Relaxed structures: Ba2CdSb2

The amount of Li in Ba2CdSb2 was varied, by putting it in place of one Cd atom in cells of 50 and 20 atoms. In each cell the atoms and the lattice relaxed.

Ba2CdSb2 (Ibam), relaxed in PBEsol (our DFT code):
{"group": "Ibam", "cell": {"a": 7.29, "b": 14.238, "c": 7.057}, "sites": [["Ba", "8j", 0.2006, 0.3626, 0.5], ["Cd", "4a", 0, 0, 0.25], ["Sb", "8j", 0.2185, 0.1161, 0.5]]}

Ba2CdSb2 (Ibam), relaxed in HSE06 (VASP):
{"group": "Ibam", "cell": {"a": 7.416, "b": 14.4, "c": 7.155}, "sites": [["Ba", "8j", 0.1976, 0.3621, 0.5], ["Cd", "4a", 0, 0, 0.25], ["Sb", "8j", 0.2174, 0.1154, 0.5]]}

Li substituting for Cd in Ba2CdSb2 (Ibam), 10% Li, relaxed in r2SCAN (our DFT code):
{"group": "C2", "cell": {"a": 22.73, "b": 14.451, "c": 16.119, "beta": 133.84}, "sites": [["Ba", "4c", 0.0296, 0.7119, 0.6714], ["Ba", "4c", 0.0301, 0.4894, 0.1708], ["Ba", "4c", 0.0692, 0.986, 0.2245], ["Ba", "4c", 0.0704, 0.2116, 0.7304], ["Ba", "4c", 0.1303, 0.988, 0.5701], ["Ba", "4c", 0.1311, 0.2107, 0.0708], ["Ba", "4c", 0.1657, 0.7142, 0.1276], ["Ba", "4c", 0.1707, 0.4878, 0.6319], ["Ba", "4c", 0.2288, 0.7115, 0.469], ["Ba", "4c", 0.2314, 0.489, 0.9703], ["Cd", "2b", 0, 0.3495, 0.5], ["Cd", "4c", 0.0982, 0.8503, 0.9017], ["Cd", "4c", 0.1005, 0.3496, 0.4007], ["Cd", "4c", 0.1996, 0.3499, 0.2997], ["Cd", "4c", 0.1997, 0.8504, 0.8005], ["Li", "2a", 0, 0.8501, 0], ["Sb", "4c", 0.0367, 0.4645, 0.6801], ["Sb", "4c", 0.0374, 0.7345, 0.1811], ["Sb", "4c", 0.0627, 0.9648, 0.7201], ["Sb", "4c", 0.063, 0.2345, 0.2196], ["Sb", "4c", 0.1373, 0.9658, 0.081], ["Sb", "4c", 0.1374, 0.2346, 0.5811], ["Sb", "4c", 0.1631, 0.7353, 0.62], ["Sb", "4c", 0.1635, 0.4655, 0.1203], ["Sb", "4c", 0.236, 0.736, 0.9806], ["Sb", "4c", 0.2376, 0.4645, 0.4816]]}

Li substituting for Cd in Ba2CdSb2 (Ibam), 10% Li, relaxed in PBEsol (our DFT code):
{"group": "C2", "cell": {"a": 22.363, "b": 14.239, "c": 15.86, "beta": 133.8}, "sites": [["Ba", "4c", 0.03, 0.7123, 0.672], ["Ba", "4c", 0.0306, 0.489, 0.1715], ["Ba", "4c", 0.0687, 0.9857, 0.224], ["Ba", "4c", 0.0698, 0.212, 0.7296], ["Ba", "4c", 0.1307, 0.9875, 0.5709], ["Ba", "4c", 0.1315, 0.2111, 0.0715], ["Ba", "4c", 0.1653, 0.7145, 0.1269], ["Ba", "4c", 0.1704, 0.4873, 0.6314], ["Ba", "4c", 0.2291, 0.712, 0.4694], ["Ba", "4c", 0.2317, 0.4886, 0.971], ["Cd", "2b", 0, 0.3496, 0.5], ["Cd", "4c", 0.0983, 0.8504, 0.9015], ["Cd", "4c", 0.1006, 0.3496, 0.4007], ["Cd", "4c", 0.1997, 0.3498, 0.2998], ["Cd", "4c", 0.1997, 0.8503, 0.8005], ["Li", "2a", 0, 0.8501, 0], ["Sb", "4c", 0.0373, 0.4653, 0.681], ["Sb", "4c", 0.0378, 0.7341, 0.1813], ["Sb", "4c", 0.0621, 0.9656, 0.7192], ["Sb", "4c", 0.0624, 0.2337, 0.2188], ["Sb", "4c", 0.1374, 0.9663, 0.0816], ["Sb", "4c", 0.138, 0.2339, 0.5822], ["Sb", "4c", 0.1625, 0.7344, 0.6191], ["Sb", "4c", 0.1629, 0.4663, 0.1194], ["Sb", "4c", 0.2366, 0.7352, 0.9816], ["Sb", "4c", 0.2384, 0.4653, 0.4827]]}

Li substituting for Cd in Ba2CdSb2 (Ibam), 10% Li, relaxed in HSE06 (VASP):
{"group": "C2", "cell": {"a": 22.676, "b": 14.408, "c": 16.088, "beta": 133.72}, "sites": [["Ba", "4c", 0.0288, 0.7119, 0.6703], ["Ba", "4c", 0.0293, 0.4893, 0.1698], ["Ba", "4c", 0.0696, 0.9858, 0.2246], ["Ba", "4c", 0.0712, 0.2116, 0.7315], ["Ba", "4c", 0.1297, 0.9881, 0.569], ["Ba", "4c", 0.1305, 0.2108, 0.0699], ["Ba", "4c", 0.1657, 0.7145, 0.128], ["Ba", "4c", 0.1716, 0.4877, 0.6333], ["Ba", "4c", 0.228, 0.7114, 0.4678], ["Ba", "4c", 0.2308, 0.489, 0.9693], ["Cd", "2b", 0, 0.3495, 0.5], ["Cd", "4c", 0.0983, 0.8504, 0.9014], ["Cd", "4c", 0.1006, 0.3495, 0.4008], ["Cd", "4c", 0.1996, 0.3498, 0.2998], ["Cd", "4c", 0.1996, 0.8505, 0.8004], ["Li", "2a", 0, 0.8502, 0], ["Sb", "4c", 0.0368, 0.4646, 0.6802], ["Sb", "4c", 0.0372, 0.7344, 0.1806], ["Sb", "4c", 0.0626, 0.9651, 0.7199], ["Sb", "4c", 0.0629, 0.2343, 0.2196], ["Sb", "4c", 0.1369, 0.9659, 0.0806], ["Sb", "4c", 0.1376, 0.2345, 0.5815], ["Sb", "4c", 0.1631, 0.735, 0.62], ["Sb", "4c", 0.1635, 0.4658, 0.1204], ["Sb", "4c", 0.2361, 0.7359, 0.9805], ["Sb", "4c", 0.2378, 0.4645, 0.482]]}

Li substituting for Cd in Ba2CdSb2 (Ibam), 25% Li, relaxed in r2SCAN (our DFT code):
{"group": "C2", "cell": {"a": 10.228, "b": 14.492, "c": 10.239, "beta": 91.77}, "sites": [["Ba", "4c", 0.0234, 0.985, 0.7236], ["Ba", "4c", 0.0256, 0.4879, 0.2318], ["Ba", "4c", 0.2234, 0.7645, 0.0228], ["Ba", "4c", 0.2316, 0.2626, 0.5257], ["Cd", "2a", 0, 0.125, 0], ["Cd", "4c", 0.2463, 0.625, 0.7457], ["Li", "2b", 0, 0.625, 0.5], ["Sb", "4c", 0.0153, 0.7394, 0.7338], ["Sb", "4c", 0.0177, 0.2396, 0.2342], ["Sb", "4c", 0.2331, 0.5095, 0.5159], ["Sb", "4c", 0.2351, 0.0115, 0.0173]]}

Li substituting for Cd in Ba2CdSb2 (Ibam), 25% Li, relaxed in PBEsol (our DFT code):
{"group": "C2", "cell": {"a": 10.063, "b": 14.283, "c": 10.077, "beta": 91.75}, "sites": [["Ba", "4c", 0.023, 0.9852, 0.7242], ["Ba", "4c", 0.0248, 0.4882, 0.2323], ["Ba", "4c", 0.224, 0.7642, 0.0224], ["Ba", "4c", 0.2321, 0.2624, 0.5249], ["Cd", "2a", 0, 0.125, 0], ["Cd", "4c", 0.2468, 0.625, 0.7462], ["Li", "2b", 0, 0.6251, 0.5], ["Sb", "4c", 0.0145, 0.7398, 0.7339], ["Sb", "4c", 0.0168, 0.2403, 0.235], ["Sb", "4c", 0.2331, 0.5092, 0.5151], ["Sb", "4c", 0.236, 0.0108, 0.0165]]}

Li substituting for Cd in Ba2CdSb2 (Ibam), 25% Li, relaxed in HSE06 (VASP):
{"group": "C2", "cell": {"a": 10.223, "b": 14.436, "c": 10.234, "beta": 92.06}, "sites": [["Ba", "4c", 0.0248, 0.9852, 0.722], ["Ba", "4c", 0.0262, 0.4883, 0.2317], ["Ba", "4c", 0.2218, 0.7644, 0.0242], ["Ba", "4c", 0.2315, 0.262, 0.5266], ["Cd", "2a", 0, 0.1253, 0], ["Cd", "4c", 0.2472, 0.6249, 0.7465], ["Li", "2b", 0, 0.6251, 0.5], ["Sb", "4c", 0.0161, 0.7396, 0.7332], ["Sb", "4c", 0.0173, 0.2399, 0.2343], ["Sb", "4c", 0.2324, 0.5092, 0.5167], ["Sb", "4c", 0.235, 0.0113, 0.0168]]}
